Computed properties of Ir3Zn2Ga (Cmmm)

The starting structure is a calculated one from the Alexandria database (agm005716515).

Method
We optimised the atoms and lattice with plane-wave r2SCAN in VASP, keeping the symmetry. We then ran OFR2 (VASP) on the result. For comparison we relaxed it with PBEsol (VASP) and the machine-learned potential SevenNet-0.

Computing times, on virtual CPUs of a shared Intel Xeon server
Method | k-points | One run
r2SCAN (VASP) | 8×8×5 | 4.7 min on 8 CPUs
PBEsol (VASP) | 8×8×5 | 4 min on 2 CPUs
OFR2 (VASP) | 8×8×5 | 2.3 min on 8 CPUs
SevenNet-0 | n/a | under 1 s on 1 CPU
One run is the wall time to compute the 12-atom cell from scratch, at fixed geometry with those k-points, plus any analysis of its bands, orbitals and charges, which differs between methods.

OFR2 is an orbital-free form of r2SCAN, made for metals, which takes the density's Laplacian in place of the kinetic energy density. The density of states is a broadened average over interpolated bands, and can be 20% or more from the value at the Fermi level itself.

Properties
Method | Formation energy (eV/atom) | Volume per atom (Å³) | Bulk modulus (GPa) | Density of states within 0.4 eV of E_F (states/eV per atom)
r2SCAN | −0.341 | 13.66 | n/a | 0.41
PBEsol | −0.267 | 13.51 | n/a | 0.49
SevenNet-0 | −0.280 | 14.09 | 233 | n/a
OFR2 | n/a | n/a | n/a | 0.46

It has no band gap in r2SCAN, and the states at the Fermi level are mainly Ir d.

Stability
At 0 K, SevenNet-0 finds no imaginary vibration at the zone centre.

Structure
data_Ir3Zn2Ga
_symmetry_space_group_name_H-M 'Cmmm'
_symmetry_Int_Tables_number 65
_cell_length_a 4.259
_cell_length_b 12.779
_cell_length_c 6.025
_cell_angle_alpha 90
_cell_angle_beta 90
_cell_angle_gamma 90
loop_
_atom_site_label
_atom_site_fract_x
_atom_site_fract_y
_atom_site_fract_z
Zn1 0 0.5 0
Zn2 0 0.5 0.5
Zn3 0 0.1667 0
Ga1 0 0.1638 0.5
Ir1 0 0 0.2505
Ir2 0 0.3318 0.254